Relaxed structures from a DFT study of K on Bi's site in SrBi2Ta2O9 (Cmc21)

They can include metastable forms and reference structures, such as a clean host or a free molecule. Learned potentials proposed many of the starting structures, and made any amorphous part.

A periodic cell (Bi15KO72Sr8Ta16), relaxed in HSE06:
112
Lattice="0 0 -11.1166 0 11.1055 -5.5583 12.5713 -2.7764 0" pbc="T T T"
O 10.443 8.409 -15.494
O 1.682 8.369 -15.405
O 6.238 8.365 -15.113
O 8.649 4.583 -14.153
O 12.523 3.942 -14.114
O 3.912 7.23 -14.078
Ta 10.489 4.187 -14.004
Ta 2.08 6.971 -13.995
Sr 0.004 9.747 -13.979
Bi 7.541 6.853 -13.574
Bi 5.091 9.59 -13.561
Bi 5.04 4.075 -13.419
O 10.443 2.706 -12.732
O 1.946 5.527 -12.722
O 10.573 8.283 -12.731
O 1.685 2.75 -12.63
O 10.853 5.508 -12.617
O 1.679 8.309 -12.629
O 6.367 5.494 -12.368
O 6.296 8.241 -12.358
O 6.346 2.716 -12.299
O 3.896 4.021 -11.484
O 8.675 0.886 -11.36
O 8.646 6.75 -11.402
O 12.536 1.625 -11.269
O 12.55 7.165 -11.251
O 3.923 9.349 -11.277
Sr 0.024 1.393 -11.193
Ta 10.496 1.388 -11.217
Ta 2.081 4.181 -11.233
Sr 12.558 4.173 -11.201
Ta 10.515 6.97 -11.223
Ta 2.116 9.71 -11.216
K 4.479 1.206 -11
O 6.36 2.902 -10.874
Bi 7.762 4.584 -10.803
Bi 7.504 -1.208 -10.684
Bi 5.077 7.098 -10.72
O 2.138 0.05 -9.903
O 1.777 2.816 -9.861
O 10.439 2.838 -9.944
O 2.039 5.623 -9.933
O 10.788 5.602 -9.856
O 10.479 8.421 -9.938
O 10.873 0.052 -9.841
O 1.671 8.373 -9.849
O 6.386 5.678 -9.61
O 6.284 8.427 -9.553
O 6.297 -0.065 -9.392
O 0.006 1.168 -8.57
O 3.917 7.288 -8.575
O 12.533 3.958 -8.537
Sr 0.01 4.203 -8.457
O 8.614 4.504 -8.519
Ta 2.076 6.973 -8.456
Ta 10.54 -1.355 -8.435
O 8.685 -0.984 -8.406
Ta 2.117 1.422 -8.411
Ta 10.467 4.178 -8.425
Sr 12.559 6.948 -8.431
O 3.911 1.796 -8.307
Bi 7.582 1.04 -7.925
Bi 7.516 6.67 -7.873
Bi 5.03 9.463 -7.921
Bi 4.924 3.885 -7.763
O 10.493 2.707 -7.166
O 2.046 5.514 -7.173
O 10.479 8.274 -7.166
O 2.028 -0.047 -7.126
O 10.953 -0.024 -7.062
O 1.615 2.761 -7.068
O 10.857 5.521 -7.067
O 1.681 8.305 -7.078
O 6.279 2.607 -6.812
O 6.223 8.13 -6.766
O 6.31 -0.152 -6.703
O 6.242 5.406 -6.727
O 3.898 3.859 -5.896
O 8.664 0.959 -5.83
O 3.907 9.346 -5.787
Ta 10.481 1.372 -5.665
Ta 2.008 4.181 -5.667
Sr 12.552 4.188 -5.652
O 0.007 4.452 -5.712
O 8.641 6.561 -5.745
Ta 2.074 9.709 -5.652
O -0.001 9.977 -5.729
Sr 0.018 1.361 -5.643
Ta 10.467 6.948 -5.649
Bi 7.545 -1.291 -5.166
Bi 5.015 7.043 -5.16
Bi 5.11 1.501 -5.075
Bi 7.555 4.301 -5.079
O 2.089 0.057 -4.354
O 10.43 2.839 -4.396
O 2.087 5.613 -4.378
O 10.91 0.059 -4.293
O 1.72 2.826 -4.298
O 10.881 5.616 -4.293
O 6.338 0.066 -3.992
O 6.297 2.873 -3.963
O 6.299 5.662 -4
O 8.682 -0.948 -2.974
O 0.003 1.15 -2.965
O 3.937 1.744 -2.962
Ta 10.536 -1.367 -2.871
Ta 2.105 1.408 -2.883
Sr 0.002 4.2 -2.862
Bi 7.655 1.02 -2.334
O 2.098 -0.022 -1.564
O 10.922 -0.038 -1.514
O 6.367 -0.258 -1.248

A periodic cell (Bi15KO72Sr8Ta16, charge -1, net moment 1 μB), relaxed in HSE06:
112
Lattice="0 0 -11.1166 0 11.1055 -5.5583 12.5713 -2.7764 0" pbc="T T T"
O 10.401 8.409 -15.511
O 1.677 8.379 -15.425
O 6.25 8.397 -15.15
O 12.528 3.922 -14.145
O 8.641 4.567 -14.118
O 3.907 7.271 -14.11
Ta 10.483 4.185 -14.026
Ta 2.074 6.959 -14.031
Sr 12.567 6.975 -14.002
Bi 7.577 6.735 -13.47
Bi 5.04 9.509 -13.535
Bi 5.061 3.985 -13.45
O 10.463 2.722 -12.743
O 1.985 5.523 -12.733
O 10.884 5.516 -12.654
O 1.662 8.298 -12.659
O 10.496 8.29 -12.745
O 1.689 2.758 -12.639
O 6.281 8.203 -12.36
O 6.376 2.765 -12.347
O 6.304 5.465 -12.337
O 3.924 3.967 -11.413
O 8.657 6.611 -11.394
O 3.897 9.342 -11.362
O 8.634 1.015 -11.326
O 12.54 1.628 -11.284
O 12.558 7.185 -11.305
Sr 0.005 1.41 -11.225
Ta 10.485 1.397 -11.231
Ta 2.103 4.182 -11.246
Sr 0.004 6.938 -11.231
Ta 10.489 6.944 -11.244
Ta 2.085 9.712 -11.245
K 4.61 1.326 -10.926
Bi 7.507 -1.209 -10.692
Bi 7.506 4.198 -10.713
Bi 5.067 7.06 -10.745
O 10.434 2.858 -9.958
O 10.491 8.391 -9.955
O 2.151 0.067 -9.928
O 10.876 0.055 -9.878
O 1.76 2.82 -9.87
O 2.066 5.621 -9.944
O 10.88 5.605 -9.878
O 1.679 8.378 -9.869
O 6.283 5.598 -9.609
O 6.266 8.422 -9.596
O 6.288 -0.049 -9.406
O 6.537 2.834 -9.314
O 12.55 -1.616 -8.59
O -0.001 6.724 -8.575
O 3.914 7.303 -8.572
Ta 10.519 -1.349 -8.455
O 8.684 -0.874 -8.49
Sr 0.014 4.206 -8.471
Ta 10.509 4.212 -8.459
O 8.686 4.614 -8.5
Ta 2.078 6.976 -8.462
Sr 0.002 9.765 -8.46
Ta 2.112 1.425 -8.432
O 3.901 1.78 -8.306
Bi 7.401 1.117 -7.961
Bi 5.084 3.838 -7.981
Bi 7.563 6.648 -7.928
Bi 5.047 9.471 -7.912
O 2.015 -0.043 -7.158
O 10.55 2.748 -7.19
O 2.035 5.518 -7.166
O 10.506 8.281 -7.18
O 10.951 -0.026 -7.09
O 1.603 2.767 -7.081
O 10.937 5.542 -7.089
O 1.666 8.315 -7.093
O 6.317 5.352 -6.785
O 6.252 8.131 -6.778
O 6.213 -0.147 -6.725
O 6.27 2.565 -6.717
O 8.647 1.061 -6.017
O 8.663 6.55 -5.851
O 3.901 3.801 -5.811
O 3.903 9.347 -5.813
Sr 12.567 -1.399 -5.652
Ta 10.502 1.401 -5.713
O 12.531 1.656 -5.695
Ta 2.094 4.16 -5.694
Sr -0.001 6.938 -5.671
Ta 10.486 6.951 -5.679
O 12.566 7.227 -5.706
Ta 2.079 9.725 -5.669
Bi 5.061 7.041 -5.171
Bi 7.502 -1.246 -5.123
Bi 5.034 1.515 -5.116
Bi 7.539 4.28 -5.136
O 2.091 0.057 -4.375
O 10.387 2.841 -4.411
O 2.082 5.615 -4.395
O 10.799 0.054 -4.329
O 1.698 2.824 -4.31
O 10.866 5.61 -4.316
O 6.301 0.11 -3.994
O 6.274 2.868 -4.015
O 6.322 5.647 -4.027
O 12.566 -1.585 -2.995
O 8.63 -1.086 -3.021
O 3.923 1.754 -2.952
Ta 10.463 -1.366 -2.903
Ta 2.083 1.418 -2.903
Sr 12.56 1.402 -2.901
Bi 7.514 1.22 -2.263
O 2.061 -0.025 -1.591
O 10.858 -0.026 -1.54
O 6.339 -0.218 -1.225

A periodic cell (Bi15KO72Sr8Ta16, charge -2), relaxed in HSE06:
112
Lattice="0 0 -11.1166 0 11.1055 -5.5583 12.5713 -2.7764 0" pbc="T T T"
O 10.494 8.386 -15.516
O 1.677 8.379 -15.41
O 6.253 8.412 -15.163
O 12.549 3.933 -14.105
O 8.657 4.56 -14.127
O 3.913 7.255 -14.143
Ta 10.488 4.182 -14.017
Ta 2.086 6.96 -14.019
Sr 0.003 9.746 -13.985
Bi 5.107 9.604 -13.57
Bi 5.051 3.999 -13.482
Bi 7.564 6.764 -13.479
O 10.467 2.715 -12.727
O 2.001 5.508 -12.734
O 10.545 8.264 -12.735
O 1.692 2.741 -12.618
O 10.891 5.504 -12.633
O 1.694 8.287 -12.634
O 6.366 2.777 -12.392
O 6.294 5.484 -12.351
O 6.294 8.24 -12.389
O 3.926 3.967 -11.42
O 8.665 6.633 -11.4
O 8.634 1.023 -11.301
O 12.546 1.617 -11.279
O 3.916 9.356 -11.306
O 0.003 9.944 -11.292
Sr 0.009 1.396 -11.203
Ta 10.483 1.386 -11.224
Ta 2.108 4.175 -11.238
Sr 0.008 6.928 -11.214
Ta 10.495 6.93 -11.231
Ta 2.099 9.706 -11.227
K 4.611 1.335 -10.949
Bi 5.068 7.149 -10.758
Bi 7.525 -1.199 -10.697
Bi 7.443 4.217 -10.729
O 10.867 0.049 -9.851
O 2.159 0.064 -9.931
O 1.773 2.82 -9.855
O 10.453 2.845 -9.942
O 2.057 5.62 -9.946
O 10.879 5.591 -9.857
O 1.674 8.37 -9.852
O 10.515 8.386 -9.95
O 6.284 5.665 -9.61
O 6.282 8.464 -9.588
O 6.298 -0.036 -9.438
O 6.404 2.906 -9.393
O 8.67 -1.087 -8.555
O 0.009 1.164 -8.567
O 3.914 7.304 -8.589
O 12.566 3.916 -8.527
O 8.673 4.586 -8.507
Ta 2.089 6.959 -8.452
Ta 10.498 -1.377 -8.45
Ta 2.113 1.412 -8.423
Sr 0.005 4.178 -8.437
Ta 10.49 4.183 -8.442
Sr 0.006 9.741 -8.441
O 3.907 1.789 -8.3
Bi 7.437 1.251 -8.074
Bi 5.037 3.884 -8.021
Bi 7.534 6.685 -7.962
Bi 5.076 9.508 -7.96
O 2.042 -0.065 -7.155
O 10.47 2.712 -7.166
O 2.089 5.492 -7.17
O 10.489 8.263 -7.181
O 10.889 -0.045 -7.07
O 1.621 2.744 -7.062
O 10.926 5.513 -7.072
O 1.685 8.288 -7.077
O 6.262 -0.073 -6.763
O 6.254 2.63 -6.758
O 6.314 5.378 -6.807
O 6.248 8.144 -6.807
O 3.894 3.765 -5.758
O 8.668 6.56 -5.816
O 3.915 9.322 -5.784
O 8.663 0.983 -5.696
Ta 10.476 1.376 -5.67
O 12.561 1.649 -5.735
Ta 2.079 4.151 -5.676
Sr 0.003 6.923 -5.653
Ta 10.491 6.937 -5.681
Ta 2.093 9.715 -5.667
O 0.021 9.987 -5.745
Sr 12.57 -1.413 -5.65
Bi 7.557 -1.126 -5.166
Bi 5.036 1.567 -5.192
Bi 7.521 4.318 -5.177
Bi 5.038 7.082 -5.178
O 2.089 0.061 -4.372
O 10.467 2.839 -4.385
O 2.068 5.614 -4.392
O 10.919 0.038 -4.293
O 1.674 2.818 -4.287
O 10.889 5.604 -4.304
O 6.295 0.137 -3.999
O 6.273 2.886 -4.043
O 6.316 5.662 -4.038
O 8.671 -1.039 -3.057
O 3.921 1.783 -2.959
Ta 10.493 -1.37 -2.898
O 0.011 1.148 -2.94
Ta 2.095 1.412 -2.893
Sr -0.001 4.189 -2.877
Bi 7.504 1.243 -2.323
O 2.12 -0.046 -1.592
O 10.864 -0.042 -1.512
O 6.35 -0.196 -1.266

A periodic cell (Bi15KO72Sr8Ta16, charge -1, net moment 1 μB), relaxed in HSE06:
112
Lattice="0 0 -11.1166 0 11.1055 -5.5583 12.5713 -2.7764 0" pbc="T T T"
O 10.462 8.39 -15.51
O 1.67 8.371 -15.415
O 6.246 8.414 -15.149
O 12.547 3.924 -14.115
O 8.652 4.565 -14.124
O 3.905 7.281 -14.136
Ta 10.484 4.182 -14.02
Ta 2.079 6.96 -14.015
Sr 12.569 6.962 -13.993
Bi 7.54 6.821 -13.564
Bi 5.096 9.6 -13.557
Bi 5.046 3.973 -13.455
O 10.455 2.709 -12.735
O 2.006 5.508 -12.734
O 10.526 8.257 -12.736
O 1.694 2.74 -12.629
O 10.894 5.496 -12.635
O 1.682 8.29 -12.637
O 6.314 5.504 -12.39
O 6.285 8.23 -12.394
O 6.377 2.791 -12.345
O 3.924 3.952 -11.417
O 8.657 6.574 -11.401
O 8.642 0.986 -11.328
O 12.542 1.613 -11.289
O 12.557 7.165 -11.282
O 3.915 9.357 -11.312
Sr 0.009 1.389 -11.208
Ta 10.489 1.384 -11.229
Ta 2.103 4.169 -11.24
Sr -0.001 6.925 -11.212
Ta 10.503 6.929 -11.234
Ta 2.098 9.703 -11.23
K 4.557 1.284 -10.973
Bi 7.571 4.429 -10.866
Bi 5.057 7.147 -10.757
Bi 7.513 -1.173 -10.707
O 10.488 8.385 -9.955
O 10.858 0.042 -9.854
O 2.144 0.057 -9.925
O 1.755 2.813 -9.863
O 10.461 2.836 -9.947
O 2.048 5.616 -9.948
O 10.852 5.586 -9.859
O 1.671 8.368 -9.859
O 6.333 5.695 -9.66
O 6.273 8.462 -9.576
O 6.311 -0.015 -9.42
O 6.547 2.904 -9.445
O 12.568 -1.623 -8.567
O 3.913 7.298 -8.591
O 8.668 -1.034 -8.491
O 12.555 3.928 -8.526
Sr 0.001 4.186 -8.455
O 8.642 4.546 -8.529
Ta 2.082 6.962 -8.46
Ta 10.507 -1.376 -8.446
Ta 2.101 1.413 -8.427
Ta 10.47 4.174 -8.445
Sr 12.565 6.951 -8.44
O 3.898 1.802 -8.324
Bi 7.529 1.128 -7.975
Bi 4.952 3.88 -7.873
Bi 7.514 6.681 -7.95
Bi 5.056 9.505 -7.949
O 2.035 -0.06 -7.15
O 10.469 2.701 -7.172
O 2.08 5.493 -7.182
O 10.488 8.262 -7.18
O 10.913 -0.044 -7.071
O 1.612 2.745 -7.072
O 10.888 5.509 -7.077
O 1.685 8.293 -7.082
O 6.267 2.62 -6.779
O 6.282 5.383 -6.792
O 6.237 8.147 -6.803
O 6.279 -0.105 -6.727
O 3.899 3.796 -5.869
O 8.651 6.557 -5.8
O 3.912 9.333 -5.777
O 8.666 0.966 -5.742
Ta 10.482 1.371 -5.67
Ta 2.048 4.161 -5.68
Sr 12.562 4.163 -5.663
O 0.002 4.433 -5.733
Ta 10.474 6.937 -5.678
Ta 2.08 9.708 -5.665
O 0.008 9.976 -5.744
Sr 0.003 1.356 -5.65
Bi 5.07 1.522 -5.158
Bi 7.525 4.327 -5.155
Bi 5.011 7.097 -5.175
Bi 7.575 -1.175 -5.119
O 2.093 0.056 -4.372
O 10.457 2.834 -4.394
O 2.088 5.608 -4.394
O 10.92 0.038 -4.299
O 1.701 2.819 -4.3
O 10.882 5.602 -4.307
O 6.308 0.123 -3.987
O 6.272 2.888 -4.04
O 6.315 5.688 -4.039
O 8.673 -1.03 -3.042
O 0.013 1.142 -2.959
O 3.93 1.766 -2.952
Ta 10.5 -1.373 -2.894
Ta 2.096 1.402 -2.894
Sr 0.001 4.185 -2.871
Bi 7.521 1.253 -2.278
O 2.115 -0.04 -1.584
O 10.879 -0.048 -1.517
O 6.34 -0.195 -1.251

A periodic cell (Bi15KO72Sr8Ta16, charge +2), relaxed in HSE06:
112
Lattice="0 0 -11.1166 0 11.1055 -5.5583 12.5713 -2.7764 0" pbc="T T T"
O 10.461 8.365 -15.462
O 1.68 8.34 -15.398
O 6.265 8.371 -15.127
O 8.674 4.555 -14.141
O 3.936 7.246 -14.14
Ta 10.495 4.171 -13.995
O 0.019 6.683 -14.042
Ta 2.097 6.954 -13.982
Sr 0.021 9.73 -13.979
Bi 5.025 4.285 -13.787
Bi 7.559 6.866 -13.64
Bi 5.131 9.616 -13.581
O 10.496 2.707 -12.678
O 2.139 5.487 -12.694
O 10.476 8.279 -12.686
O 1.83 2.742 -12.609
O 10.879 5.506 -12.624
O 1.725 8.293 -12.606
O 6.356 5.514 -12.505
O 6.357 8.273 -12.366
O 5.756 2.889 -12.19
O 4.121 4.248 -11.387
O 8.628 0.965 -11.257
O 0.091 4.366 -11.263
O 8.65 6.487 -11.332
O 12.516 7.157 -11.268
Sr 0.042 1.359 -11.19
Ta 10.432 1.355 -11.212
Ta 1.988 4.176 -11.209
Sr 12.555 4.166 -11.204
Ta 10.556 6.94 -11.209
O 3.95 9.393 -11.208
Ta 2.135 9.686 -11.197
K 4.447 0.97 -10.999
O 5.175 3.422 -10.999
Bi 7.65 4.661 -10.866
Bi 7.535 -1.198 -10.682
Bi 5.013 7.168 -10.731
O 2.132 0.015 -9.875
O 10.915 0.034 -9.857
O 1.89 2.79 -9.864
O 10.543 2.803 -9.923
O 2.083 5.603 -9.915
O 1.659 8.351 -9.852
O 10.429 8.384 -9.895
O 10.879 5.578 -9.846
O 6.345 5.746 -9.64
O 6.278 8.475 -9.572
O 6.322 -0.053 -9.401
O 8.648 4.534 -8.631
O 3.925 7.336 -8.611
O 8.701 -0.955 -8.451
O 0.007 1.161 -8.538
O 0.01 6.705 -8.489
Ta 10.555 -1.379 -8.432
Ta 2.158 1.387 -8.381
Sr 0.006 4.181 -8.425
Ta 10.481 4.17 -8.44
Ta 2.075 6.955 -8.439
Sr 0.012 9.717 -8.417
O 3.951 1.724 -8.257
Bi 5.017 9.455 -7.963
Bi 7.637 1.054 -7.914
Bi 7.512 6.696 -7.897
Bi 4.924 3.876 -7.722
O 2.125 5.501 -7.151
O 2.026 -0.065 -7.093
O 10.948 -0.029 -7.062
O 1.654 2.749 -7.067
O 10.478 2.718 -7.141
O 10.862 5.516 -7.072
O 1.703 8.296 -7.067
O 10.453 8.286 -7.127
O 6.327 2.631 -6.789
O 6.287 5.382 -6.757
O 6.218 8.134 -6.801
O 6.353 -0.156 -6.718
O 8.674 0.96 -5.824
O 3.933 3.819 -5.836
Sr 0.033 1.355 -5.651
Ta 10.497 1.358 -5.662
Ta 2.023 4.164 -5.654
Sr 12.557 4.164 -5.651
O 0.032 4.431 -5.735
O 8.645 6.513 -5.728
O 3.919 9.287 -5.742
O 0.009 9.953 -5.731
Ta 10.476 6.919 -5.647
Ta 2.067 9.682 -5.638
Bi 7.554 -1.298 -5.232
Bi 7.586 4.32 -5.17
Bi 4.962 7.146 -5.2
Bi 5.097 1.502 -5.11
O 10.493 2.796 -4.354
O 2.103 5.578 -4.352
O 1.999 0.019 -4.327
O 10.929 0.028 -4.299
O 1.711 2.801 -4.288
O 10.912 5.575 -4.29
O 6.391 0.107 -4.026
O 6.241 2.954 -3.961
O 6.322 5.669 -4.037
O 3.952 1.646 -3.088
O 12.557 -1.606 -2.891
Ta 10.556 -1.38 -2.86
O 8.701 -0.842 -2.925
Ta 2.14 1.382 -2.886
Sr 0.009 4.178 -2.88
Bi 7.619 0.959 -2.408
O 2.131 -0.033 -1.54
O 10.923 -0.012 -1.484
O 6.375 -0.26 -1.258

A periodic cell (Bi15KO72Sr8Ta16, charge +4), relaxed in DD-RSH-CAM:
112
Lattice="0 0 -11.1166 0 11.1055 -5.5583 12.5713 -2.7764 0" pbc="T T T"
O 10.409 8.41 -15.47
O 1.647 8.388 -15.447
O 6.314 8.292 -15.198
O 8.666 4.571 -14.187
O 3.855 7.339 -14.215
O 12.547 3.954 -14.091
Ta 10.486 4.201 -14.018
Ta 2.013 6.974 -14.021
Sr 0.005 9.77 -13.997
Bi 7.458 6.962 -13.944
Bi 4.9 9.351 -13.397
O 10.498 2.76 -12.715
O 2.084 5.562 -12.692
O 10.855 5.567 -12.667
O 1.665 8.337 -12.67
O 10.409 8.361 -12.698
O 1.859 2.812 -12.616
O 6.176 7.859 -12.486
O 5.749 4.694 -12.329
O 5.01 3.677 -11.714
O 8.681 0.924 -11.352
O 3.881 9.356 -11.438
Sr 12.569 4.211 -11.257
O 0.054 4.427 -11.305
O 12.564 7.214 -11.34
Ta 2.041 9.731 -11.252
Sr 0.04 1.42 -11.221
Ta 10.492 1.401 -11.233
Ta 1.969 4.215 -11.23
O 8.687 6.445 -11.186
Ta 10.5 6.949 -11.243
K 4.57 1.162 -10.987
O 4.029 4.251 -10.909
Bi 7.621 -1.027 -10.675
Bi 7.872 4.48 -10.577
Bi 5 6.899 -10.6
O 10.498 2.864 -9.968
O 2.117 0.063 -9.924
O 10.955 0.077 -9.912
O 1.751 2.822 -9.871
O 2.046 5.625 -9.901
O 10.998 5.63 -9.906
O 1.705 8.397 -9.878
O 10.51 8.404 -9.912
O 6.203 8.441 -9.656
O 6.368 5.57 -9.591
O 6.361 0.023 -9.412
O 7.022 2.678 -9.008
O 8.801 4.741 -8.686
O 8.733 -0.619 -8.566
O 0.033 6.761 -8.572
O 3.928 7.323 -8.596
O 12.52 -1.59 -8.543
Ta 10.63 4.237 -8.459
Ta 2.072 6.995 -8.455
Sr 0.027 9.783 -8.469
Ta 10.598 -1.321 -8.443
Ta 2.183 1.435 -8.442
O 3.953 1.712 -8.399
Sr 0.049 4.211 -8.447
Bi 5.39 3.698 -8.028
Bi 5.037 9.418 -7.972
Bi 7.4 0.95 -7.88
Bi 7.631 6.649 -7.741
O 10.618 2.822 -7.18
O 2.018 0.008 -7.136
O 10.983 0.01 -7.104
O 1.718 2.805 -7.08
O 2.052 5.57 -7.113
O 10.924 5.589 -7.103
O 1.682 8.347 -7.109
O 10.492 8.336 -7.139
O 6.505 5.163 -6.795
O 6.154 8.072 -6.845
O 6.339 -0.426 -6.711
O 6.246 2.287 -6.647
O 8.68 1.124 -6.237
O 3.901 9.253 -5.77
Sr 0.025 1.407 -5.685
Ta 10.549 1.417 -5.734
O 12.529 1.645 -5.716
Ta 2.086 4.174 -5.694
Sr 12.57 4.17 -5.664
O 8.675 6.526 -5.746
Ta 2.028 9.734 -5.664
O 0.007 10.017 -5.729
Ta 10.519 6.964 -5.647
O 3.915 3.886 -5.464
Bi 4.849 7.283 -5.263
Bi 7.555 -1.436 -5.146
Bi 5.047 1.325 -5.119
Bi 7.614 4.197 -5.038
O 10.773 0.068 -4.359
O 10.423 2.835 -4.404
O 2.061 0.06 -4.348
O 1.653 2.833 -4.297
O 2.007 5.599 -4.346
O 10.911 5.62 -4.32
O 6.482 0.087 -4.088
O 6.135 2.88 -4.009
O 6.27 5.562 -3.952
Bi 4.64 4.134 -3.218
O 3.917 1.815 -3.062
O 8.67 -0.936 -2.955
O 12.567 -1.529 -2.93
Ta 10.57 -1.367 -2.89
Ta 2.099 1.428 -2.92
Sr 12.554 1.431 -2.947
Bi 7.716 0.891 -2.442
O 2.1 0.018 -1.569
O 10.911 0.035 -1.559
O 6.405 -0.23 -1.295

A periodic cell (Bi15KO72Sr8Ta16, charge +3, net moment 1 μB), relaxed in DD-RSH-CAM:
112
Lattice="0 0 -11.1166 0 11.1055 -5.5583 12.5713 -2.7764 0" pbc="T T T"
O 10.491 8.346 -15.469
O 1.715 8.313 -15.41
O 6.223 8.401 -15.129
O 8.705 4.574 -14.202
O 3.933 7.049 -14.133
Ta 10.514 4.164 -13.998
O 0.003 6.699 -14.046
Ta 2.074 6.939 -13.983
Sr 0.032 9.722 -13.994
Bi 5.028 4.551 -13.935
Bi 7.584 6.878 -13.585
Bi 5.186 9.631 -13.548
O 10.482 2.716 -12.681
O 2.043 5.503 -12.671
O 10.492 8.29 -12.692
O 1.802 2.753 -12.618
O 6.403 5.443 -12.574
O 10.873 5.51 -12.643
O 1.752 8.305 -12.633
O 6.366 8.249 -12.367
O 5.642 2.983 -11.849
O 4.024 4.342 -11.393
O 8.669 6.528 -11.365
O 8.642 0.923 -11.266
O 0.02 4.366 -11.285
O 12.53 7.149 -11.304
Sr 0.028 1.334 -11.2
Ta 10.44 1.353 -11.211
Ta 1.885 4.169 -11.22
Sr 12.554 4.179 -11.226
Ta 10.604 6.954 -11.223
O 3.939 9.382 -11.196
Ta 2.141 9.689 -11.203
K 4.466 0.801 -10.913
O 4.862 3.382 -10.939
Bi 7.81 4.717 -10.764
Bi 5.016 7.191 -10.68
Bi 7.591 -1.168 -10.591
O 2.105 -0.011 -9.874
O 10.925 0.025 -9.877
O 1.836 2.784 -9.889
O 10.532 2.791 -9.922
O 1.987 5.576 -9.9
O 10.879 5.574 -9.884
O 1.647 8.342 -9.874
O 10.491 8.368 -9.895
O 6.394 5.764 -9.675
O 6.244 8.532 -9.585
O 6.345 -0.059 -9.359
O 8.69 4.582 -8.69
O 3.898 7.306 -8.66
O 8.722 -0.954 -8.509
O 0.002 1.157 -8.544
O 12.553 3.953 -8.514
Ta 2.061 6.954 -8.462
Ta 10.575 -1.379 -8.44
Ta 2.143 1.384 -8.395
Sr 0.001 4.178 -8.421
Ta 10.534 4.166 -8.44
Sr 0.022 9.718 -8.433
O 3.92 1.725 -8.325
Bi 5.054 9.499 -7.963
Bi 7.65 1.083 -7.847
Bi 7.527 6.688 -7.841
Bi 4.956 3.866 -7.669
O 2.022 -0.046 -7.082
O 10.947 -0.032 -7.082
O 10.501 2.734 -7.141
O 1.664 2.756 -7.085
O 2.063 5.528 -7.137
O 10.874 5.52 -7.089
O 1.697 8.296 -7.091
O 10.51 8.284 -7.122
O 6.297 2.573 -6.754
O 6.343 5.335 -6.775
O 6.17 8.105 -6.84
O 6.404 -0.198 -6.716
O 8.7 0.956 -5.854
O 3.923 3.866 -5.837
O 8.665 6.495 -5.753
O 3.902 9.279 -5.753
Ta 10.525 1.348 -5.663
Sr 0.054 1.363 -5.659
Sr 12.566 4.146 -5.655
Ta 2.015 4.16 -5.666
O 0.021 4.389 -5.745
Ta 2.031 9.673 -5.654
O 0.018 9.917 -5.722
Ta 10.494 6.904 -5.644
Bi 7.567 -1.301 -5.214
Bi 4.921 7.262 -5.229
Bi 7.636 4.337 -5.128
Bi 5.103 1.541 -4.994
O 10.523 2.777 -4.355
O 1.981 0.002 -4.311
O 10.917 0.016 -4.313
O 1.743 2.781 -4.303
O 2.024 5.541 -4.338
O 10.925 5.563 -4.314
O 6.34 5.711 -4.074
O 6.456 0.149 -4.035
O 6.193 3.051 -3.936
O 3.953 1.588 -3.02
O 12.566 -1.586 -2.901
Ta 10.593 -1.396 -2.857
O 8.721 -0.89 -2.938
Ta 2.141 1.378 -2.885
Sr 0.003 4.174 -2.91
Bi 7.712 0.885 -2.394
O 2.089 -0.024 -1.523
O 10.907 -0.009 -1.506
O 6.411 -0.273 -1.276
